Relaxed structures: Li3SbNi2O6

Biaxial strain was applied to Li3SbNi2O6 in the (100) plane. Positive strain is tensile. The atoms and the rest of the lattice relaxed, so that the only stress is the imposed one.

Li3SbNi2O6 (C2/c), -0.75% biaxial strain in the (100) plane, spin-polarized, relaxed in PBE (VASP):
{"group": "C2/c", "cell": {"a": 10.019, "b": 9.011, "c": 5.224, "beta": 97.1}, "sites": [["Li", "4c", 0.25, 0.25, 0], ["Li", "8f", 0.2172, 0.4188, 0.4597], ["Ni", "4e", 0, 0.2629, 0.25], ["Ni", "4e", 0, 0.4256, 0.75], ["O", "8f", 0.1103, 0.0741, 0.1032], ["O", "8f", 0.1174, 0.4138, 0.1086], ["O", "8f", 0.1206, 0.24, 0.622], ["Sb", "4e", 0, 0.0938, 0.75]]}

Li3SbNi2O6 (C2/c), +0.75% biaxial strain in the (100) plane, spin-polarized, relaxed in PBE (VASP):
{"group": "C2/c", "cell": {"a": 9.938, "b": 9.147, "c": 5.303, "beta": 97.16}, "sites": [["Li", "4c", 0.25, 0.25, 0], ["Li", "8f", 0.2162, 0.4193, 0.4576], ["Ni", "4e", 0, 0.2623, 0.25], ["Ni", "4e", 0, 0.4248, 0.75], ["O", "8f", 0.1102, 0.0736, 0.1016], ["O", "8f", 0.1159, 0.4139, 0.1089], ["O", "8f", 0.1197, 0.2388, 0.6225], ["Sb", "4e", 0, 0.0924, 0.75]]}

Li3SbNi2O6 (C2/c), +1.5% biaxial strain in the (100) plane, spin-polarized, relaxed in PBE (VASP):
{"group": "C2/c", "cell": {"a": 9.899, "b": 9.215, "c": 5.343, "beta": 97.22}, "sites": [["Li", "4c", 0.25, 0.25, 0], ["Li", "8f", 0.2157, 0.4196, 0.4565], ["Ni", "4e", 0, 0.2621, 0.25], ["Ni", "4e", 0, 0.4244, 0.75], ["O", "8f", 0.1102, 0.0734, 0.101], ["O", "8f", 0.1152, 0.4139, 0.1091], ["O", "8f", 0.1194, 0.2381, 0.6229], ["Sb", "4e", 0, 0.0917, 0.75]]}

Li3SbNi2O6 (C2/c), +1.5% biaxial strain in the (100) plane, other dimensions held, spin-polarized, relaxed in PBE (VASP):
{"group": "C2/c", "cell": {"a": 9.981, "b": 9.215, "c": 5.343, "beta": 97.23}, "sites": [["Li", "4c", 0.25, 0.25, 0], ["Li", "8f", 0.2152, 0.4199, 0.456], ["Ni", "4e", 0, 0.2623, 0.25], ["Ni", "4e", 0, 0.4245, 0.75], ["O", "8f", 0.1095, 0.0734, 0.1008], ["O", "8f", 0.1149, 0.414, 0.1092], ["O", "8f", 0.1187, 0.2382, 0.6231], ["Sb", "4e", 0, 0.0918, 0.75]]}
